Crystal record: RhCo5 (P-62m)

RhCo5 was built from IrCo5 (P-62m) by replacing Ir by Rh.

Method
VASP relaxed the cell in PBEsol, with PBE PAW potentials (Co, Rh_pv), a 450 eV cutoff, Gaussian smearing of 0.1 eV. That geometry also served for the hybrid HSE06 (our DFT code).

Computing times, on virtual CPUs of a shared AMD EPYC server
Method | k-points | One run
PBEsol (VASP) | 10×10×10 | not given
r2SCAN+rVV10 (our DFT code) | 10×10×10 | 1.7 min on 2 CPUs
HSE06 (our DFT code) | 8×8×8 | 3.3 min on 8 CPUs
PBEsol+DMFT (w2dynamics) | 16×16×16 | not given
One run is the wall time to compute the 6-atom cell from scratch, at fixed geometry with those k-points, plus any analysis of its bands, orbitals and charges, which differs between methods. DMFT's k-points and times are for primitive cells, which can have fewer atoms, and one run covers its bands and all the iterations of its loop.

The anisotropy is the energy with the spins across an axis, as a mean over such directions, less that with them along it. Here that axis is the crystal's main axis of symmetry. It is the spin-orbit part alone, with no dipolar or shape energy, for a perfectly ordered crystal at 0 K, from the magnetic force theorem on a finer k-mesh than the one listed (in the first method, 17×17×16). In tests on 17 metals, PBEsol gave the measured sign for 16, but came within a factor of two for only 10. HSE06 tends to make a metal's bands too wide and its moments too large, so a GGA is often nearer to measurement. Bulk RhCo5 was computed with parallel spins. At its relaxed geometry under PBEsol, the lower of two antiparallel starts ends about 85 meV per magnetic atom higher, and no other order was tried.

Structure
data_RhCo5
_symmetry_space_group_name_H-M 'P-62m'
_symmetry_Int_Tables_number 189
_cell_length_a 4.349
_cell_length_b 4.349
_cell_length_c 4.033
_cell_angle_alpha 90
_cell_angle_beta 90
_cell_angle_gamma 120
loop_
_atom_site_label
_atom_site_fract_x
_atom_site_fract_y
_atom_site_fract_z
Co1 0.3333 0.6667 0
Co2 0 0.3435 0.5
Rh1 0 0 0

Properties
Property | PBEsol | HSE06
Formation energy (eV/atom) | 0.030 | n/a
Spin moment per atom (μB) | 1.48 | 1.76
Volume per atom (Å³) | 11.01 | n/a
Magnetocrystalline anisotropy (positive for an easy axis), in meV/atom | 0.030 | n/a

It has no band gap in PBEsol, and the states at the Fermi level are mainly Co d. It has none in HSE06 either. Dynamical mean-field theory (PBEsol+DMFT in w2dynamics; U = 7.3 eV and J = 0.88 eV on Co d; U = 4.5 eV and J = 0.67 eV on Rh d) describes the paramagnet at 600 K. Such results depend on U and J. The paramagnet is a Fermi liquid. It has a mass enhancement of 2.0 and unscreened d moments of up to 0.7 μB.

Stability
At 0 K, PBEsol in our DFT code finds no imaginary vibration at the zone centre. In PBEsol it is unstable against its elements.